Relaxed structures: Zr12In3Ga

One point defect at a time was put into Zr12In3Ga: In vacancy (site 1 of 2); In vacancy (site 2 of 2). The perfect cell has 32 atoms. Its lattice was held, and the atoms relaxed.

A neutral In vacancy (site 1 of 2) in Zr12In3Ga (P4/mmm), 32-atom cell, relaxed in r2SCAN:
{"group": "I4/mmm", "cell": {"a": 6.275, "c": 35.442}, "sites": [["Ga", "4e", 0, 0, 0.25], ["In", "2a", 0, 0, 0], ["In", "4e", 0, 0, 0.1254], ["In", "4e", 0, 0, 0.3744], ["Zr", "4c", 0, 0.5, 0], ["Zr", "4d", 0, 0.5, 0.25], ["Zr", "8g", 0, 0.5, 0.126], ["Zr", "16m", 0.2488, 0.2488, 0.4374], ["Zr", "16m", 0.2493, 0.2493, 0.19]]}

A neutral In vacancy (site 1 of 2) in Zr12In3Ga (P4/mmm), 32-atom cell, relaxed in PBEsol:
{"group": "I4/mmm", "cell": {"a": 6.199, "c": 35.02}, "sites": [["Ga", "4e", 0, 0, 0.2501], ["In", "2a", 0, 0, 0], ["In", "4e", 0, 0, 0.1251], ["In", "4e", 0, 0, 0.3744], ["Zr", "4c", 0, 0.5, 0], ["Zr", "4d", 0, 0.5, 0.25], ["Zr", "8g", 0, 0.5, 0.1257], ["Zr", "16m", 0.2481, 0.2481, 0.4377], ["Zr", "16m", 0.2491, 0.2491, 0.1899]]}

A neutral In vacancy (site 2 of 2) in Zr12In3Ga (P4/mmm), 32-atom cell, relaxed in r2SCAN:
{"group": "I4mm", "cell": {"a": 6.275, "c": 35.442}, "sites": [["Ga", "2a", 0, 0, 0.2517], ["Ga", "2a", 0, 0, 0.7514], ["In", "2a", 0, 0, 0.1269], ["In", "2a", 0, 0, 0.4989], ["In", "2a", 0, 0, 0.6266], ["In", "2a", 0, 0, 0.8732], ["In", "2a", 0, 0, 0.9988], ["Zr", "4b", 0, 0.5, 0.1269], ["Zr", "4b", 0, 0.5, 0.2508], ["Zr", "4b", 0, 0.5, 0.3731], ["Zr", "4b", 0, 0.5, 0.4991], ["Zr", "8c", 0.2489, 0.2489, 0.4358], ["Zr", "8c", 0.2489, 0.2489, 0.3103], ["Zr", "8c", 0.2491, 0.2491, 0.6907], ["Zr", "8c", 0.2492, 0.2492, 0.0631]]}

A neutral In vacancy (site 2 of 2) in Zr12In3Ga (P4/mmm), 32-atom cell, relaxed in PBEsol:
{"group": "I4mm", "cell": {"a": 6.199, "c": 35.02}, "sites": [["Ga", "2a", 0, 0, 0.2517], ["Ga", "2a", 0, 0, 0.7517], ["In", "2a", 0, 0, 0.1269], ["In", "2a", 0, 0, 0.4989], ["In", "2a", 0, 0, 0.6266], ["In", "2a", 0, 0, 0.8732], ["In", "2a", 0, 0, 0.9985], ["Zr", "4b", 0, 0.5, 0.1268], ["Zr", "4b", 0, 0.5, 0.2509], ["Zr", "4b", 0, 0.5, 0.3732], ["Zr", "4b", 0, 0.5, 0.4989], ["Zr", "8c", 0.2484, 0.2484, 0.3106], ["Zr", "8c", 0.2484, 0.2484, 0.4356], ["Zr", "8c", 0.249, 0.249, 0.6908], ["Zr", "8c", 0.2491, 0.2491, 0.063]]}
